Relaxed structures: Ag6Cu3AlIn2

In Ag6Cu3AlIn2, every Ag atom was replaced by Co, Rh, Ir or Pt. Each began in the structure of Ag6Cu3AlIn2, and the atoms and the lattice relaxed within its symmetry.

Ag6Cu3AlIn2 (C2/m), relaxed in PBEsol:
{"group": "C2/m", "cell": {"a": 9.865, "b": 5.629, "c": 6.884, "beta": 90.85}, "sites": [["Ag", "4f", 0.25, 0.25, 0.5], ["Ag", "8j", 0.0764, 0.2522, 0.1768], ["Al", "2d", 0, 0.5, 0.5], ["Cu", "2c", 0, 0, 0.5], ["Cu", "4i", 0.1645, 0.5, 0.8206], ["In", "4i", 0.1727, 0, 0.8443]]}

Co6Cu3AlIn2 (C2/m), spin-polarized, relaxed in r2SCAN (doubtful):
{"group": "C2/m", "cell": {"a": 9.385, "b": 5.153, "c": 6.429, "beta": 94.61}, "sites": [["Al", "2d", 0, 0.5, 0.5], ["Co", "4f", 0.25, 0.25, 0.5], ["Co", "8j", 0.0829, 0.2596, 0.178], ["Cu", "2c", 0, 0, 0.5], ["Cu", "4i", 0.1631, 0.5, 0.8185], ["In", "4i", 0.1653, 0, 0.8429]]}

Rh6Cu3AlIn2 (C2/m), relaxed in r2SCAN:
{"group": "C2/m", "cell": {"a": 8.69, "b": 6.01, "c": 6.763, "beta": 106.76}, "sites": [["Al", "2c", 0, 0, 0.5], ["Cu", "2d", 0, 0.5, 0.5], ["Cu", "4i", 0.1776, 0, 0.1664], ["In", "4i", 0.1721, 0.5, 0.1575], ["Rh", "4f", 0.25, 0.25, 0.5], ["Rh", "8j", 0.0691, 0.2412, 0.8178]]}

Ir6Cu3AlIn2 (C2/m), relaxed in r2SCAN:
{"group": "C2/m", "cell": {"a": 9.213, "b": 5.625, "c": 6.703, "beta": 94.7}, "sites": [["Al", "2c", 0, 0, 0.5], ["Cu", "2d", 0, 0.5, 0.5], ["Cu", "4i", 0.1696, 0, 0.1709], ["In", "4i", 0.1681, 0.5, 0.1539], ["Ir", "4f", 0.25, 0.25, 0.5], ["Ir", "8j", 0.0764, 0.2416, 0.8169]]}

Pt6Cu3AlIn2 (C2/m), relaxed in r2SCAN:
{"group": "C2/m", "cell": {"a": 9.315, "b": 5.687, "c": 6.765, "beta": 94.85}, "sites": [["Al", "2c", 0, 0, 0.5], ["Cu", "2d", 0, 0.5, 0.5], ["Cu", "4i", 0.1694, 0, 0.1704], ["In", "4i", 0.1709, 0.5, 0.1568], ["Pt", "4f", 0.25, 0.25, 0.5], ["Pt", "8j", 0.0751, 0.2454, 0.8195]]}

Ir6Cu3AlIn2 (C2/m), held on the lattice of Ag6Cu3AlIn2, relaxed in PBEsol:
{"group": "C2/m", "cell": {"a": 9.865, "b": 5.629, "c": 6.884, "beta": 90.85}, "sites": [["Al", "2d", 0, 0.5, 0.5], ["Cu", "2c", 0, 0, 0.5], ["Cu", "4i", 0.1626, 0.5, 0.8249], ["In", "4i", 0.1548, 0, 0.8477], ["Ir", "4f", 0.25, 0.25, 0.5], ["Ir", "8j", 0.0875, 0.2661, 0.1895]]}

Ir6Cu3AlIn2 (C2/m), held on the lattice of Ag6Cu3AlIn2, relaxed in r2SCAN:
{"group": "C2/m", "cell": {"a": 9.983, "b": 5.656, "c": 6.947, "beta": 91.46}, "sites": [["Al", "2d", 0, 0.5, 0.5], ["Cu", "2c", 0, 0, 0.5], ["Cu", "4i", 0.1612, 0.5, 0.8236], ["In", "4i", 0.1487, 0, 0.8521], ["Ir", "4f", 0.25, 0.25, 0.5], ["Ir", "8j", 0.0913, 0.2702, 0.1949]]}
